Pb4HfZrTi2O12 (Imm2)

This crystal was built from Pb2ZrTiO6 (Amm2; itself made from PbTiO3 by substitution) by replacing 50% of the Zr by Hf in an ordered pattern.

VASP relaxed the cell in PBE, with PBE PAW potentials (O, Ti_sv, Zr_sv, Hf_pv, Pb_d), a 520 eV cutoff, Gaussian smearing of 0.02 eV. That geometry also served for the hybrid PBE0 (VASP). A copy was also relaxed with the machine-learned potential MACE-MPA-0.

Computing times, on virtual CPUs of a shared server
Method | k-points | One run
PBE (VASP) | 4×4×4 | 3.4 min on 4 CPUs
r2SCAN (VASP) | 4×4×4 | 2.6 min on 8 CPUs
PBE0 (VASP) | 2×2×2 | 4.9 min on 16 CPUs
MACE-MPA-0 | n/a | under 1 s on 1 CPU
One run is the wall time to compute the 20-atom cell from scratch, at fixed geometry with those k-points, plus any analysis of its bands, orbitals and charges, which differs between methods.

Spin-orbit coupling is left out of the properties listed below, though the crystal holds Pb.

data_Pb4HfZrTi2O12
_symmetry_space_group_name_H-M 'Imm2'
_symmetry_Int_Tables_number 44
_cell_length_a 8.038
_cell_length_b 8.076
_cell_length_c 8.698
_cell_angle_alpha 90
_cell_angle_beta 90
_cell_angle_gamma 90
loop_
_atom_site_label
_atom_site_fract_x
_atom_site_fract_y
_atom_site_fract_z
O1 0 0.2507 0.0017
O2 0.2405 0 0.9963
O3 0.2612 0 0.4965
O4 0 0.5 0.2506
O5 0 0 0.2476
O6 0 0.2504 0.4855
O7 0.5 0 0.2517
O8 0 0 0.7565
Ti1 0 0.5 0.0477
Ti2 0 0 0.0447
Hf1 0.5 0 0.0256
Zr1 0 0 0.5305
Pb1 0.2703 0.2477 0.3163

Hf has 6 O at 1.97 to 2.39 Å; Zr has 6 O at 1.97 to 2.46 Å; Ti has 5 O at 1.76 to 2.06 Å.

At 0 K, MACE-MPA-0 finds a vibration that is very soft or unstable.

Property | PBE | PBE0 | MACE-MPA-0
Band gap (eV) | 2.31 | 4.06 | n/a
Formation energy (eV/atom) | −2.426 | n/a | −2.550
Volume per atom (Å³) | 14.11 | n/a | 14.52
Harmonic-mean hole mass (m_e) | 0.60 | n/a | n/a

In PBE the valence edge is mainly O p and Pb s.